Relaxed structures: Au2CuSn3

The amount of Ga in Au2CuSn3 was varied, by putting it in place of one Au atom (site 1 of 3) in cells of 36, 24 and 12 atoms. In each cell the atoms and the lattice relaxed.

Au2CuSn3 (P-31m), relaxed in WC (Quantum ESPRESSO):
{"group": "P-31m", "cell": {"a": 7.394, "c": 5.368}, "sites": [["Au", "1a", 0, 0, 0], ["Au", "1b", 0, 0, 0.5], ["Au", "2c", "1/3", "2/3", 0], ["Cu", "2d", "1/3", "2/3", 0.5], ["Sn", "6k", 0, 0.3445, 0.2667]]}

Au2CuSn3 (P-31m), relaxed in r2SCAN (VASP):
{"group": "P-31m", "cell": {"a": 7.418, "c": 5.39}, "sites": [["Au", "1a", 0, 0, 0], ["Au", "1b", 0, 0, 0.5], ["Au", "2c", "1/3", "2/3", 0], ["Cu", "2d", "1/3", "2/3", 0.5], ["Sn", "6k", 0, 0.3448, 0.2665]]}

Au2CuSn3 (P-31m), relaxed in revPBE+D3(BJ) (CP2K):
{"group": "P-31m", "cell": {"a": 7.381, "c": 5.375}, "sites": [["Au", "1a", 0, 0, 0], ["Au", "1b", 0, 0, 0.5], ["Au", "2c", "1/3", "2/3", 0], ["Cu", "2d", "1/3", "2/3", 0.5], ["Sn", "6k", 0, 0.3443, 0.2665]]}

Ga substituting for Au (site 1 of 3) in Au2CuSn3 (P-31m), 8.33% Ga, relaxed in PBE (VASP):
{"group": "R32", "cell": {"a": 13.096, "c": 16.295}, "sites": [["Au", "6c", 0, 0, 0.169], ["Au", "9d", 0, 0.3314, 0], ["Au", "9e", 0, 0.3332, 0.5], ["Au", "9e", 0, 0.6649, 0.5], ["Cu", "3a", 0, 0, 0], ["Cu", "6c", 0, 0, 0.3396], ["Cu", "9d", 0, 0.6689, 0], ["Ga", "3b", 0, 0, 0.5], ["Sn", "18f", 0.1026, 0.8862, 0.0786], ["Sn", "18f", 0.1034, 0.8859, 0.743], ["Sn", "18f", 0.1052, 0.8824, 0.4108]]}

Ga substituting for Au (site 1 of 3) in Au2CuSn3 (P-31m), 8.33% Ga, relaxed in revPBE+D3(BJ) (CP2K):
{"group": "R32", "cell": {"a": 12.836, "c": 16.069}, "sites": [["Au", "6c", 0, 0, 0.1692], ["Au", "9d", 0, 0.3312, 0], ["Au", "9e", 0, 0.3345, 0.5], ["Au", "9e", 0, 0.6652, 0.5], ["Cu", "3a", 0, 0, 0], ["Cu", "6c", 0, 0, 0.3397], ["Cu", "9d", 0, 0.6684, 0], ["Ga", "3b", 0, 0, 0.5], ["Sn", "18f", 0.1025, 0.8862, 0.0785], ["Sn", "18f", 0.1033, 0.8855, 0.7427], ["Sn", "18f", 0.1056, 0.8837, 0.4116]]}

Ga substituting for Au (site 1 of 3) in Au2CuSn3 (P-31m), 12.5% Ga, relaxed in PBE (VASP):
{"group": "P312", "cell": {"a": 7.578, "c": 10.821}, "sites": [["Au", "1b", 0, 0, 0.5], ["Au", "1c", "1/3", "2/3", 0], ["Au", "1d", "1/3", "2/3", 0.5], ["Au", "1e", "2/3", "1/3", 0], ["Au", "1f", "2/3", "1/3", 0.5], ["Au", "2h", "1/3", "2/3", 0.2504], ["Cu", "2g", 0, 0, 0.2433], ["Cu", "2i", "2/3", "1/3", 0.2507], ["Ga", "1a", 0, 0, 0], ["Sn", "6l", 0.3319, 0.0114, 0.6345], ["Sn", "6l", 0.3368, 0.0111, 0.1337]]}

Ga substituting for Au (site 1 of 3) in Au2CuSn3 (P-31m), 12.5% Ga, relaxed in revPBE+D3(BJ) (CP2K):
{"group": "P312", "cell": {"a": 7.434, "c": 10.666}, "sites": [["Au", "1b", 0, 0, 0.5], ["Au", "1c", "1/3", "2/3", 0], ["Au", "1d", "1/3", "2/3", 0.5], ["Au", "1e", "2/3", "1/3", 0], ["Au", "1f", "2/3", "1/3", 0.5], ["Au", "2h", "1/3", "2/3", 0.2503], ["Cu", "2g", 0, 0, 0.2444], ["Cu", "2i", "2/3", "1/3", 0.2505], ["Ga", "1a", 0, 0, 0], ["Sn", "6l", 0.3322, 0.0111, 0.6347], ["Sn", "6l", 0.3349, 0.0107, 0.133]]}

Ga substituting for Au (site 1 of 3) in Au2CuSn3 (P-31m), 25% Ga, relaxed in PBE (VASP):
12
Lattice="0 0 -5.3725 3.816 -6.6094 0 -3.816 -6.6094 0" pbc="T T T"
Sn -1.293 -10.942 -3.925
Sn 2.49 -8.867 -3.925
Sn -1.198 -6.628 -3.925
Cu 0 -8.813 -2.686
Cu 0 -4.406 -2.686
Au 0 0 -2.686
Sn 1.293 -10.942 -1.448
Sn -2.49 -8.867 -1.448
Sn 1.198 -6.628 -1.448
Au 0 -8.813 0
Ga 0 -4.406 0
Au 0 0 0

Ga substituting for Au (site 1 of 3) in Au2CuSn3 (P-31m), 25% Ga, relaxed in WC (Quantum ESPRESSO):
12
Lattice="0 0 -5.2933 3.7465 -6.4892 0 -3.7465 -6.4892 0" pbc="T T T"
Sn -1.272 -10.743 -3.867
Sn 2.447 -8.708 -3.867
Sn -1.175 -6.505 -3.867
Cu 0 -8.652 -2.647
Cu 0 -4.326 -2.647
Au 0 0 -2.647
Sn 1.272 -10.743 -1.426
Sn -2.447 -8.708 -1.426
Sn 1.175 -6.505 -1.426
Au 0 -8.652 0
Ga 0 -4.326 0
Au 0 0 0

Ga substituting for Au (site 1 of 3) in Au2CuSn3 (P-31m), 25% Ga, relaxed in r2SCAN (VASP):
12
Lattice="0 0 -5.3182 3.757 -6.5073 0 -3.757 -6.5073 0" pbc="T T T"
Sn -1.277 -10.768 -3.881
Sn 2.45 -8.737 -3.881
Sn -1.173 -6.524 -3.881
Cu 0 -8.676 -2.659
Cu 0 -4.338 -2.659
Au 0 0 -2.659
Sn 1.277 -10.768 -1.438
Sn -2.45 -8.737 -1.438
Sn 1.173 -6.524 -1.438
Au 0 -8.676 0
Ga 0 -4.338 0
Au 0 0 0

Ga substituting for Au (site 1 of 3) in Au2CuSn3 (P-31m), 25% Ga, relaxed in revPBE+D3(BJ) (CP2K):
12
Lattice="0 0 -5.3001 3.741 -6.4797 0 -3.741 -6.4797 0" pbc="T T T"
Sn -1.279 -10.73 -3.882
Sn 2.45 -8.702 -3.882
Sn -1.171 -6.487 -3.882
Cu 0 -8.64 -2.65
Cu 0 -4.32 -2.65
Au 0 0 -2.65
Sn 1.279 -10.73 -1.419
Sn -2.45 -8.702 -1.419
Sn 1.171 -6.487 -1.419
Au 0 -8.64 0
Ga 0 -4.32 0
Au 0 0 0
